Relaxed structures: MgCoO3

In MgCoO3, every Co atom was replaced by Ti, Mn, Cu or Ge. Each began in the structure of MgCoO3, and the atoms and the lattice relaxed within its symmetry.

MgCoO3 (R-3), spin-polarized, relaxed in PBE:
{"group": "R-3", "cell": {"a": 4.944, "c": 13.648}, "sites": [["Co", "6c", 0, 0, 0.1607], ["Mg", "6c", 0, 0, 0.3611], ["O", "18f", 0.0164, 0.6356, 0.4232]]}

MgCoO3 (R-3), spin-polarized, relaxed in r2SCAN+rVV10:
{"group": "R-3", "cell": {"a": 4.872, "c": 13.469}, "sites": [["Co", "6c", 0, 0, 0.1606], ["Mg", "6c", 0, 0, 0.3603], ["O", "18f", 0.016, 0.3805, 0.4229]]}

MgTiO3 (R-3), relaxed in PBE:
{"group": "R-3", "cell": {"a": 5.096, "c": 14.034}, "sites": [["Mg", "6c", 0, 0, 0.3548], ["O", "18f", 0.0165, 0.3718, 0.4201], ["Ti", "6c", 0, 0, 0.1435]]}

MgMnO3 (R-3), spin-polarized, not the ground state, relaxed in PBE:
{"group": "R-3", "cell": {"a": 4.982, "c": 13.843}, "sites": [["Mg", "6c", 0, 0, 0.3598], ["Mn", "6c", 0, 0, 0.158], ["O", "18f", 0.0171, 0.3758, 0.4225]]}

MgCuO3 (R-3), spin-polarized, relaxed in PBE:
{"group": "R-3", "cell": {"a": 5.065, "c": 13.662}, "sites": [["Cu", "6c", 0, 0, 0.1567], ["Mg", "6c", 0, 0, 0.3615], ["O", "18f", 0.0217, 0.3805, 0.4203]]}

MgGeO3 (R-3), relaxed in PBE:
{"group": "R-3", "cell": {"a": 5.011, "c": 13.925}, "sites": [["Ge", "6c", 0, 0, 0.1536], ["Mg", "6c", 0, 0, 0.3593], ["O", "18f", 0.0181, 0.6417, 0.4224]]}

MgGeO3 (R-3), held on the lattice of MgCoO3, relaxed in PBE:
{"group": "R-3", "cell": {"a": 4.944, "c": 13.647}, "sites": [["Ge", "6c", 0, 0, 0.1529], ["Mg", "6c", 0, 0, 0.3585], ["O", "18f", 0.0185, 0.6433, 0.4216]]}
